Relaxed structures: Li2ScBS4

In Li2ScBS4, every Sc atom was replaced by Ga or In. Each began in the structure of Li2ScBS4, and the atoms and the lattice relaxed within its symmetry.

Li2ScBS4 (I-4), relaxed in r2SCAN:
{"group": "I-4", "cell": {"a": 5.502, "c": 10.071}, "sites": [["B", "2c", 0, 0.5, 0.25], ["Li", "2a", 0, 0, 0], ["Li", "2d", 0, 0.5, 0.75], ["S", "8g", 0.2026, 0.7092, 0.1396], ["Sc", "2b", 0, 0, 0.5]]}

Li2InBS4 (I-4), relaxed in r2SCAN:
{"group": "I-4", "cell": {"a": 5.53, "c": 9.846}, "sites": [["B", "2c", 0, 0.5, 0.25], ["In", "2b", 0, 0, 0.5], ["Li", "2a", 0, 0, 0], ["Li", "2d", 0, 0.5, 0.75], ["S", "8g", 0.2001, 0.7154, 0.1418]]}

Li2GaBS4 (I-4), held on the lattice of Li2ScBS4, relaxed in r2SCAN:
{"group": "I-4", "cell": {"a": 5.502, "c": 10.071}, "sites": [["B", "2c", 0, 0.5, 0.25], ["Ga", "2b", 0, 0, 0.5], ["Li", "2a", 0, 0, 0], ["Li", "2d", 0, 0.5, 0.75], ["S", "8g", 0.1961, 0.2812, 0.3629]]}

Li2GaBS4 (I-4), held on the lattice of Li2ScBS4, relaxed in PBEsol:
{"group": "I-4", "cell": {"a": 5.451, "c": 10.036}, "sites": [["B", "2c", 0, 0.5, 0.25], ["Ga", "2b", 0, 0, 0.5], ["Li", "2a", 0, 0, 0], ["Li", "2d", 0, 0.5, 0.75], ["S", "8g", 0.1985, 0.2821, 0.3622]]}
